Monoclinic LiMg3Rh4Zn4 from first principles

This crystal was derived from MgRhZn (Amm2) by replacing 25% of the Mg by Li in an ordered pattern.

How was it computed?
Structure relaxed by r2SCAN in our DFT code. Also run on that structure: the hybrid HSE06 (our DFT code) and the hybrid HSE12+SOC (our DFT code). Relaxed separately: PBEsol (our DFT code).

Computing times, on virtual CPUs of a shared AMD EPYC server
Method | k-points | One run
r2SCAN (our DFT code) | 7×7×5 | 2.5 min on 1 CPU
r2SCAN (GPAW) | 7×7×5 | not given
PBEsol (our DFT code) | 7×7×5 | 1.8 min on 1 CPU
r2SCAN+SOC (our DFT code) | 7×7×5 | 1.8 min on 4 CPUs
HSE06 (our DFT code) | 7×7×5 | 1.7 min on 8 CPUs
HSE12+SOC (our DFT code) | 7×7×5 | 9.6 min on 16 CPUs
One run is the wall time to compute the 12-atom cell from scratch, at fixed geometry with those k-points, plus any analysis of its bands, orbitals and charges, which differs between methods.

HSE06 tends to make a metal's bands too wide and its moments too large, so a GGA is often nearer to measurement. HSE12+SOC tends to make a metal's bands too wide and its moments too large, so a GGA is often nearer to measurement. HSE12 is a refit of the screened hybrid HSE06, with more exact exchange. The density of states is a broadened average over interpolated bands, and can be 20% or more from the value at the Fermi level itself.

Where are the atoms?
The crystal is monoclinic (Cm). Its primitive cell in extended XYZ format, in Å:
12
Lattice="4.2306 3.0625 0.0008 -4.2306 3.0625 0.0008 0 -1.5294 6.5829" pbc="T T T"
Li 0 0.002 0.019
Mg 0 1.531 6.58
Mg -2.045 1.532 3.934
Mg 2.045 1.532 3.934
Zn 0 -0.115 4.41
Zn 0 3.177 4.408
Zn -2.174 3.063 1.621
Zn 2.174 3.063 1.621
Rh 0 4.59 2.216
Rh 0 1.542 2.223
Rh -2.115 3.063 6.101
Rh 2.115 3.063 6.101

What does the calculation predict?
Formation energy (eV/atom): r2SCAN gives −0.392, PBEsol gives −0.343
Volume per atom (Å³): r2SCAN gives 14.22, PBEsol gives 14.05
Density of states within 0.4 eV of E_F (states/eV per atom): r2SCAN gives 0.31, HSE06 gives 0.25, PBEsol gives 0.34, HSE12+SOC gives 0.23

It has no band gap in r2SCAN. It has none in HSE06 or HSE12+SOC either.

What is known of its stability?
At 0 K, the machine-learned potential PET-MAD-S 1.6 finds no imaginary vibration in a supercell of 48 atoms. Its r2SCAN energy of mixing from MgRhZn and LiRhZn in the Amm2 structure is +12 meV/atom.